Computed properties of NiTa2S6 (C2/m)

The starting structure is a calculated one, made by putting other elements into a structure from the Materials Project or the Crystallography Open Database and relaxing it with the learned potential PET-OMat.

Our DFT code relaxed the cell in r2SCAN+D3(BJ), with our DFT code's soft PAW datasets, plane waves to 500 eV, Gaussian smearing of 0.1 eV. A copy was also relaxed with rVV10 (our DFT code).

Computing times, on virtual CPUs of a shared AMD EPYC server
Method | k-points | One run
r2SCAN+D3(BJ) (our DFT code) | 9×9×9 | 2.8 min on 1 CPU
r2SCAN+D3(BJ) (VASP) | 9×9×9 | not given
rVV10 (our DFT code) | 9×9×9 | 1.9 min on 1 CPU
r2SCAN+rVV10 (our DFT code) | 9×9×9 | 3.8 min on 4 CPUs
HSE06+D3(BJ) (our DFT code) | 9×9×9 | 1.9 min on 16 CPUs
HSE12s (our DFT code) | 9×9×9 | 63 s on 16 CPUs
PBEsol+DMFT (w2dynamics) | 12×12×12 | not given
One run is the wall time to compute the 9-atom cell from scratch, at fixed geometry with those k-points, plus any analysis of its bands, orbitals and charges, which differs between methods. DMFT's k-points and times are for primitive cells, which can have fewer atoms, and one run covers its bands and all the iterations of its loop.

The properties listed below are for a state with no moment on Ni. The formation energy's elemental references include the S8 molecule. The density of states is a broadened average over interpolated bands, and can be 20% or more from the value at the Fermi level itself.

The crystal is monoclinic (C2/m). Its primitive cell in extended XYZ format, in Å:
9
Lattice="0 -3.2776 0 -5.9318 1.6388 -0.1002 -1.2231 1.6388 -8.7621" pbc="T T T"
S -2.204 -1.639 -6.795
S -4.951 1.639 -2.067
S -5.251 0 -7.796
S -1.904 0 -1.066
S -5.274 0 -4.797
S -1.881 0 -4.065
Ni 0 0 0
Ta -0.8 -1.639 -2.549
Ta -6.354 1.639 -6.313

Property | r2SCAN+D3(BJ) | rVV10
Formation energy (eV/atom) | −1.059 | −0.954
Volume per atom (Å³) | 18.88 | 19.52
Bulk modulus (GPa) | n/a | 48
Density of states at E_F (states/eV per atom) | 0.12 | 0.16
Shear modulus (GPa) | n/a | 24
Highest phonon at Γ (cm⁻¹) | n/a | 382

It has no band gap in r2SCAN+D3(BJ), and the states at the Fermi level are mainly Ta d and S p. Dynamical mean-field theory (PBEsol+DMFT in w2dynamics; U = 8.5 eV and J = 0.93 eV on Ni d; a static U of 3 eV on S p) describes the paramagnet at 600 K. Such results depend on U and J, and some true Mott insulators stay metals. The paramagnet is a Fermi liquid. It has a mass enhancement of 1.0 and no large unscreened d moment.

At 0 K, rVV10 finds no imaginary vibration at the zone centre.